Relaxed structures: K2TaNbO6

In K2TaNbO6, one K atom in 8 was replaced by Na, Ca or Ba. All runs used one cell of 40 atoms, in which the atoms and the lattice relaxed.

Na substituting for K in K2TaNbO6 (Fm-3m), 1 in 8, relaxed in r2SCAN (VASP) (doubtful: the cell's symmetry or starting geometry may have kept it from a lower structure):
{"group": "P-43m", "cell": {"a": 7.993}, "sites": [["K", "1b", 0.5, 0.5, 0.5], ["K", "3c", 0, 0.5, 0.5], ["K", "3d", 0, 0, 0.5], ["Na", "1a", 0, 0, 0], ["Nb", "4e", 0.2421, 0.2421, 0.2421], ["O", "12i", 0.0004, 0.2477, 0.2477], ["O", "12i", 0.249, 0.249, 0.5007], ["Ta", "4e", 0.2563, 0.2563, 0.7437]]}

Na substituting for K in K2TaNbO6 (Fm-3m), 1 in 8, relaxed in PBEsol (VASP) (doubtful: the cell's symmetry or starting geometry may have kept it from a lower structure):
{"group": "P-43m", "cell": {"a": 7.966}, "sites": [["K", "1b", 0.5, 0.5, 0.5], ["K", "3c", 0, 0.5, 0.5], ["K", "3d", 0, 0, 0.5], ["Na", "1a", 0, 0, 0], ["Nb", "4e", 0.2483, 0.2483, 0.2483], ["O", "12i", 0.0003, 0.2483, 0.2483], ["O", "12i", 0.2493, 0.2493, 0.4999], ["Ta", "4e", 0.2506, 0.2506, 0.7494]]}

Ca substituting for K in K2TaNbO6 (Fm-3m), 1 in 8, relaxed in r2SCAN (VASP) (doubtful: the cell's symmetry or starting geometry may have kept it from a lower structure):
{"group": "P-43m", "cell": {"a": 7.989}, "sites": [["Ca", "1a", 0, 0, 0], ["K", "1b", 0.5, 0.5, 0.5], ["K", "3c", 0, 0.5, 0.5], ["K", "3d", 0, 0, 0.5], ["Nb", "4e", 0.2502, 0.2502, 0.2502], ["O", "12i", 0.0002, 0.2441, 0.7559], ["O", "12i", 0.2487, 0.2487, 0.5002], ["Ta", "4e", 0.2502, 0.2502, 0.7498]]}

Ca substituting for K in K2TaNbO6 (Fm-3m), 1 in 8, relaxed in PBEsol (VASP) (doubtful: the cell's symmetry or starting geometry may have kept it from a lower structure):
{"group": "P-43m", "cell": {"a": 7.971}, "sites": [["Ca", "1a", 0, 0, 0], ["K", "1b", 0.5, 0.5, 0.5], ["K", "3c", 0, 0.5, 0.5], ["K", "3d", 0, 0, 0.5], ["Nb", "4e", 0.2501, 0.2501, 0.2501], ["O", "12i", 0, 0.2441, 0.2441], ["O", "12i", 0.2486, 0.2486, 0.4999], ["Ta", "4e", 0.2502, 0.2502, 0.7498]]}

Ba substituting for K in K2TaNbO6 (Fm-3m), 1 in 8, relaxed in r2SCAN (VASP):
{"group": "P-43m", "cell": {"a": 8.019}, "sites": [["Ba", "1a", 0, 0, 0], ["K", "1b", 0.5, 0.5, 0.5], ["K", "3c", 0, 0.5, 0.5], ["K", "3d", 0, 0, 0.5], ["Nb", "4e", 0.2522, 0.2522, 0.2522], ["O", "12i", 0.0005, 0.2486, 0.7514], ["O", "12i", 0.2503, 0.2503, 0.5], ["Ta", "4e", 0.2511, 0.2511, 0.7489]]}

Ba substituting for K in K2TaNbO6 (Fm-3m), 1 in 8, relaxed in PBEsol (VASP):
{"group": "P-43m", "cell": {"a": 7.998}, "sites": [["Ba", "1a", 0, 0, 0], ["K", "1b", 0.5, 0.5, 0.5], ["K", "3c", 0, 0.5, 0.5], ["K", "3d", 0, 0, 0.5], ["Nb", "4e", 0.2517, 0.2517, 0.2517], ["O", "12i", 0.0001, 0.2482, 0.7518], ["O", "12i", 0.2501, 0.2501, 0.4999], ["Ta", "4e", 0.2512, 0.2512, 0.7488]]}
